Relaxed structures: Hf4ZrCN4

The amount of As in Hf4ZrCN4 was varied, by putting it in place of one N atom (site 4 of 4) in cells of 40 and 10 atoms. In each cell the atoms and the lattice relaxed.

As substituting for N (site 4 of 4) in Hf4ZrCN4 (R3m), 6.25% As, relaxed in PBE (VASP):
{"group": "R3m", "cell": {"a": 6.538, "c": 40.003}, "sites": [["As", "3a", 0, 0, 0.2986], ["C", "3a", 0, 0, 0.7028], ["C", "9b", 0.0019, 0.5009, 0.7009], ["Hf", "3a", 0, 0, 0.0004], ["Hf", "3a", 0, 0, 0.1995], ["Hf", "3a", 0, 0, 0.4004], ["Hf", "3a", 0, 0, 0.5997], ["Hf", "9b", 0.0274, 0.5137, 0.5964], ["Hf", "9b", 0.1669, 0.3337, 0.5322], ["Hf", "9b", 0.1681, 0.3362, 0.7344], ["Hf", "9b", 0.1753, 0.3507, 0.3367], ["N", "3a", 0, 0, 0.1008], ["N", "3a", 0, 0, 0.501], ["N", "3a", 0, 0, 0.8955], ["N", "9b", 0.0014, 0.5007, 0.1006], ["N", "9b", 0.0022, 0.5011, 0.2988], ["N", "9b", 0.1682, 0.3363, 0.8342], ["N", "9b", 0.1684, 0.3368, 0.2321], ["Zr", "3a", 0, 0, 0.8007], ["Zr", "9b", 0.0001, 0.5001, 0.8005]]}

As substituting for N (site 4 of 4) in Hf4ZrCN4 (R3m), 25% As, relaxed in PBE (VASP):
10
Lattice="1.6575 2.8708 0 -1.6575 2.8708 0 0 -1.9139 14.0779" pbc="T T T"
Hf 0 0 0.525
C 0 3.828 1.714
Hf 0 1.914 3.05
N 0 0 4.37
Zr 0 3.828 5.636
N 0 1.914 6.965
Hf 0 0 8.252
N 0 3.828 9.511
Hf 0 1.914 10.705
As 0 0 12.623
